Crystal record: LuCuCoAsP (C2221)

This crystal was modelled from LaCuCoP2 (I-4m2) by replacing La by Lu, then replacing 50% of the P by As in an ordered pattern.

How was it computed?
Structure relaxed by r2SCAN in the program VASP. Also run on that structure: all-electron PBEsol (Elk). Relaxed separately: the machine-learned potential SevenNet-l3i5.

Computing times, on virtual CPUs of a shared Intel Xeon server
Method | k-points | One run
r2SCAN (VASP) | 6×7×7 | not given
r2SCAN (GPAW) | 6×7×7 | 7.4 min on 8 CPUs
PBEsol (Elk) | 6×7×7 | not given
SevenNet-l3i5 | n/a | under 1 s on 1 CPU
PBEsol+DMFT (w2dynamics) | 6×8×8 | not given
One run is the wall time to compute the 10-atom cell from scratch, at fixed geometry with those k-points, plus any analysis of its bands, orbitals and charges, which differs between methods. DMFT's k-points and times are for primitive cells, which can have fewer atoms, and one run covers its bands and all the iterations of its loop.

The properties listed below are for a state with no moment on Co. The formation energy's elemental references include orthorhombic P. The density of states is a broadened average over interpolated bands, and can be 20% or more from the value at the Fermi level itself.

Where are the atoms?
data_LuCuCoAsP
_symmetry_space_group_name_H-M 'C2221'
_symmetry_Int_Tables_number 20
_cell_length_a 5.531
_cell_length_b 9.755
_cell_length_c 5.477
_cell_angle_alpha 90
_cell_angle_beta 90
_cell_angle_gamma 90
loop_
_atom_site_label
_atom_site_fract_x
_atom_site_fract_y
_atom_site_fract_z
As1 0 0.1311 0.25
P1 0 0.3791 0.25
Co1 0.7296 0 0
Cu1 0.2588 0 0
Lu1 0 0.7496 0.25

What does the calculation predict?
Method | Formation energy (eV/atom) | Volume per atom (Å³) | Bulk modulus (GPa) | Density of states within 0.4 eV of E_F (states/eV per atom)
r2SCAN | −0.639 | 14.77 | n/a | 0.34
SevenNet-l3i5 | −0.654 | 15.13 | 102 | n/a
PBEsol | n/a | n/a | n/a | 0.39

It has no band gap in r2SCAN. Dynamical mean-field theory (PBEsol+DMFT in w2dynamics; U = 7.3 eV and J = 0.88 eV on Co d; a static U of 2 eV on As p and 2 eV on P p; no 4f states) describes the paramagnet at 600 K. Such results depend on U and J, and some true Mott insulators stay metals. The paramagnet is a Fermi liquid. It has a mass enhancement of 1.2 and no large unscreened d moment.

What is known of its stability?
At 0 K, SevenNet-l3i5 finds no imaginary vibration in a supercell of 80 atoms. Its r2SCAN energy of mixing from LuCuCoP2 and LuCuCoAs2 in the I-4m2 structure is +5 meV/atom.